Monoclinic BaSrO8 from first principles

BaSrO8 was derived from BaO4 (C2/c) by replacing 50% of the Ba by Sr in an ordered pattern.

How was it computed?
We optimised the atoms and lattice with plane-wave r2SCAN in our DFT code, keeping the symmetry. For comparison we relaxed it with PBEsol (our DFT code) and the machine-learned potential MACE-MPA-0.

Computing times, on virtual CPUs of a shared AMD EPYC server
Method | k-points | One run
r2SCAN (our DFT code) | 7×7×5 | 84 s on 1 CPU
PBEsol (our DFT code) | 7×7×5 | 50 s on 1 CPU
OFR2 (VASP) | 7×7×5 | not given
r2SCAN+D3(BJ)-ATM (our DFT code) | 7×7×5 | 2.2 min on 1 CPU
HSE06 (our DFT code) | 7×7×5 | 73 s on 4 CPUs
MACE-MPA-0 | n/a | under 1 s on 1 CPU
One run is the wall time to compute the 10-atom cell from scratch, at fixed geometry with those k-points, plus any analysis of its bands, orbitals and charges, which differs between methods.

The density of states is a broadened average over interpolated bands, and can be 20% or more from the value at the Fermi level itself.

What does the calculation predict?
Property | Method and value
Formation energy (eV/atom) | r2SCAN gives −1.091, PBEsol gives −1.121, MACE-MPA-0 gives −1.299
Volume per atom (Å³) | r2SCAN gives 13.23, PBEsol gives 12.94, MACE-MPA-0 gives 14.03
Bulk modulus (GPa) | PBEsol gives 58
Density of states within 0.4 eV of E_F (states/eV per atom) | r2SCAN gives 1.03, PBEsol gives 1.01

It has no band gap in r2SCAN, and the states at the Fermi level are mainly O p. The hybrid HSE12s in our DFT code has no result, as its relaxation didn't settle in 14 steps.

What is known of its stability?
At 0 K, r2SCAN finds no imaginary vibration at the zone centre, though the hybrid HSE06 in our DFT code finds it unstable, with imaginary vibration at the zone centre (down to 412i cm⁻¹). Its r2SCAN energy of mixing from BaO4 and SrO4 in the C2/c structure is +11 meV/atom.

Where are the atoms?
Monoclinic, C2 (No. 5), with a = 4.942 Å, b = 8.181 Å, c = 6.550 Å, β = 92.3°
O 4c (0.049, 0.168, 0.905), 4c (0.072, 0.838, 0.416), 4c (0.114, 0.464, 0.314), 4c (0.416, 0.032, 0.208)
Sr 2b (0, 0.154, 1/2)
Ba 2a (0, 0.842, 0)